Relaxed structures: Zn4S2SeTe

Biaxial strain was applied to Zn4S2SeTe in the (001) plane. Positive strain is tensile. Indices refer to the conventional cell of the ordered crystal (Pm). On the hexagonal axes of the simpler crystal in which Se and Te aren't told apart, (001) is of the type {10-10}. The atoms and the rest of the lattice relaxed, so that the only stress is the imposed one.

Zn4S2SeTe (Pm), relaxed in HSE06:
{"group": "Pm", "cell": {"a": 6.581, "b": 4.012, "c": 6.943, "beta": 90.01}, "sites": [["S", "1a", 0.6223, 0, 0.672], ["S", "1b", 0.6247, 0.5, 0.1623], ["Se", "1b", 0.1259, 0.5, 0.8308], ["Te", "1a", 0.1303, 0, 0.3351], ["Zn", "1a", 0.5304, 0, 0.3339], ["Zn", "1a", 0.9805, 0, 0.6809], ["Zn", "1b", 0.5061, 0.5, 0.8336], ["Zn", "1b", 0.9799, 0.5, 0.1513]]}

Zn4S2SeTe (Pm), relaxed in PBEsol:
{"group": "Pm", "cell": {"a": 6.506, "b": 3.961, "c": 6.848, "beta": 90.02}, "sites": [["S", "1a", 0.622, 0, 0.6723], ["S", "1b", 0.6245, 0.5, 0.1624], ["Se", "1b", 0.1266, 0.5, 0.8303], ["Te", "1a", 0.131, 0, 0.3351], ["Zn", "1a", 0.531, 0, 0.3341], ["Zn", "1a", 0.9795, 0, 0.6811], ["Zn", "1b", 0.5064, 0.5, 0.8337], ["Zn", "1b", 0.9791, 0.5, 0.151]]}

Zn4S2SeTe (Pm), -0.8% biaxial strain in the (001) plane, relaxed in HSE06:
{"group": "Pm", "cell": {"a": 6.529, "b": 3.979, "c": 6.988, "beta": 90.06}, "sites": [["S", "1a", 0.6215, 0, 0.6702], ["S", "1b", 0.6238, 0.5, 0.1604], ["Se", "1b", 0.1257, 0.5, 0.833], ["Te", "1a", 0.1297, 0, 0.3376], ["Zn", "1a", 0.5312, 0, 0.3332], ["Zn", "1a", 0.9808, 0, 0.6813], ["Zn", "1b", 0.5069, 0.5, 0.8329], ["Zn", "1b", 0.9805, 0.5, 0.1514]]}

Zn4S2SeTe (Pm), -0.8% biaxial strain in the (001) plane, relaxed in PBEsol:
{"group": "Pm", "cell": {"a": 6.454, "b": 3.929, "c": 6.894, "beta": 90.07}, "sites": [["S", "1a", 0.6211, 0, 0.6703], ["S", "1b", 0.6235, 0.5, 0.1605], ["Se", "1b", 0.1264, 0.5, 0.8326], ["Te", "1a", 0.1303, 0, 0.3377], ["Zn", "1a", 0.5318, 0, 0.3334], ["Zn", "1a", 0.9798, 0, 0.6814], ["Zn", "1b", 0.5072, 0.5, 0.8331], ["Zn", "1b", 0.9797, 0.5, 0.151]]}

Zn4S2SeTe (Pm), -0.8% biaxial strain in the (001) plane, relaxed in r2SCAN:
{"group": "Pm", "cell": {"a": 6.495, "b": 3.957, "c": 6.942, "beta": 90.06}, "sites": [["S", "1a", 0.6217, 0, 0.6705], ["S", "1b", 0.6241, 0.5, 0.1604], ["Se", "1b", 0.1259, 0.5, 0.8329], ["Te", "1a", 0.1299, 0, 0.3374], ["Zn", "1a", 0.5311, 0, 0.3333], ["Zn", "1a", 0.9805, 0, 0.6814], ["Zn", "1b", 0.5068, 0.5, 0.8331], ["Zn", "1b", 0.9801, 0.5, 0.1512]]}

Zn4S2SeTe (Pm), -1.6% biaxial strain in the (001) plane, relaxed in HSE06:
{"group": "Pm", "cell": {"a": 6.476, "b": 3.947, "c": 7.034, "beta": 90.1}, "sites": [["S", "1a", 0.6206, 0, 0.6684], ["S", "1b", 0.6229, 0.5, 0.1585], ["Se", "1b", 0.1254, 0.5, 0.8352], ["Te", "1a", 0.1291, 0, 0.34], ["Zn", "1a", 0.532, 0, 0.3324], ["Zn", "1a", 0.9811, 0, 0.6816], ["Zn", "1b", 0.5077, 0.5, 0.8323], ["Zn", "1b", 0.9811, 0.5, 0.1515]]}

Zn4S2SeTe (Pm), -1.6% biaxial strain in the (001) plane, relaxed in PBEsol:
{"group": "Pm", "cell": {"a": 6.402, "b": 3.898, "c": 6.942, "beta": 90.12}, "sites": [["S", "1a", 0.6202, 0, 0.6683], ["S", "1b", 0.6225, 0.5, 0.1584], ["Se", "1b", 0.1261, 0.5, 0.835], ["Te", "1a", 0.1297, 0, 0.3403], ["Zn", "1a", 0.5327, 0, 0.3326], ["Zn", "1a", 0.9802, 0, 0.6818], ["Zn", "1b", 0.5082, 0.5, 0.8323], ["Zn", "1b", 0.9804, 0.5, 0.1512]]}

Zn4S2SeTe (Pm), -1.6% biaxial strain in the (001) plane, relaxed in r2SCAN:
{"group": "Pm", "cell": {"a": 6.443, "b": 3.925, "c": 6.988, "beta": 90.11}, "sites": [["S", "1a", 0.6208, 0, 0.6686], ["S", "1b", 0.6231, 0.5, 0.1584], ["Se", "1b", 0.1257, 0.5, 0.8352], ["Te", "1a", 0.1292, 0, 0.3399], ["Zn", "1a", 0.5319, 0, 0.3325], ["Zn", "1a", 0.9808, 0, 0.6817], ["Zn", "1b", 0.5077, 0.5, 0.8324], ["Zn", "1b", 0.9807, 0.5, 0.1512]]}

Zn4S2SeTe (Pm), -2.4% biaxial strain in the (001) plane, relaxed in HSE06:
{"group": "Pm", "cell": {"a": 6.423, "b": 3.915, "c": 7.082, "beta": 90.15}, "sites": [["S", "1a", 0.6197, 0, 0.6664], ["S", "1b", 0.6219, 0.5, 0.1565], ["Se", "1b", 0.1251, 0.5, 0.8376], ["Te", "1a", 0.1284, 0, 0.3426], ["Zn", "1a", 0.5329, 0, 0.3316], ["Zn", "1a", 0.9815, 0, 0.682], ["Zn", "1b", 0.5086, 0.5, 0.8316], ["Zn", "1b", 0.9818, 0.5, 0.1516]]}

Zn4S2SeTe (Pm), -2.4% biaxial strain in the (001) plane, relaxed in PBEsol:
{"group": "Pm", "cell": {"a": 6.349, "b": 3.866, "c": 6.993, "beta": 90.19}, "sites": [["S", "1a", 0.6193, 0, 0.666], ["S", "1b", 0.6214, 0.5, 0.156], ["Se", "1b", 0.1258, 0.5, 0.8378], ["Te", "1a", 0.129, 0, 0.3433], ["Zn", "1a", 0.5335, 0, 0.3314], ["Zn", "1a", 0.9806, 0, 0.6825], ["Zn", "1b", 0.5092, 0.5, 0.8313], ["Zn", "1b", 0.9811, 0.5, 0.1516]]}

Zn4S2SeTe (Pm), -2.4% biaxial strain in the (001) plane, relaxed in r2SCAN:
{"group": "Pm", "cell": {"a": 6.39, "b": 3.893, "c": 7.036, "beta": 90.16}, "sites": [["S", "1a", 0.6199, 0, 0.6666], ["S", "1b", 0.6221, 0.5, 0.1563], ["Se", "1b", 0.1254, 0.5, 0.8376], ["Te", "1a", 0.1286, 0, 0.3425], ["Zn", "1a", 0.5327, 0, 0.3317], ["Zn", "1a", 0.9812, 0, 0.6821], ["Zn", "1b", 0.5086, 0.5, 0.8317], ["Zn", "1b", 0.9815, 0.5, 0.1514]]}

Zn4S2SeTe (Pm), -2.4% biaxial strain in the (001) plane, other dimensions held, relaxed in HSE06:
{"group": "Pm", "cell": {"a": 6.424, "b": 3.915, "c": 6.943, "beta": 90.02}, "sites": [["S", "1a", 0.6201, 0, 0.6688], ["S", "1b", 0.6223, 0.5, 0.1588], ["Se", "1b", 0.126, 0.5, 0.8342], ["Te", "1a", 0.13, 0, 0.3395], ["Zn", "1a", 0.5331, 0, 0.3331], ["Zn", "1a", 0.9804, 0, 0.6817], ["Zn", "1b", 0.5075, 0.5, 0.8325], ["Zn", "1b", 0.9805, 0.5, 0.1513]]}

Zn4S2SeTe (Pm), -2.4% biaxial strain in the (001) plane, other dimensions held, relaxed in PBEsol:
{"group": "Pm", "cell": {"a": 6.349, "b": 3.866, "c": 6.848, "beta": 90.02}, "sites": [["S", "1a", 0.6197, 0, 0.6687], ["S", "1b", 0.6219, 0.5, 0.1586], ["Se", "1b", 0.1268, 0.5, 0.834], ["Te", "1a", 0.1307, 0, 0.3398], ["Zn", "1a", 0.5338, 0, 0.3331], ["Zn", "1a", 0.9794, 0, 0.6821], ["Zn", "1b", 0.508, 0.5, 0.8324], ["Zn", "1b", 0.9797, 0.5, 0.1511]]}

Zn4S2SeTe (Pm), -2.4% biaxial strain in the (001) plane, other dimensions held, relaxed in r2SCAN:
{"group": "Pm", "cell": {"a": 6.39, "b": 3.893, "c": 6.897, "beta": 90.02}, "sites": [["S", "1a", 0.6204, 0, 0.6691], ["S", "1b", 0.6225, 0.5, 0.1588], ["Se", "1b", 0.1263, 0.5, 0.8341], ["Te", "1a", 0.1302, 0, 0.3393], ["Zn", "1a", 0.5329, 0, 0.3332], ["Zn", "1a", 0.9802, 0, 0.6818], ["Zn", "1b", 0.5075, 0.5, 0.8326], ["Zn", "1b", 0.9801, 0.5, 0.1511]]}
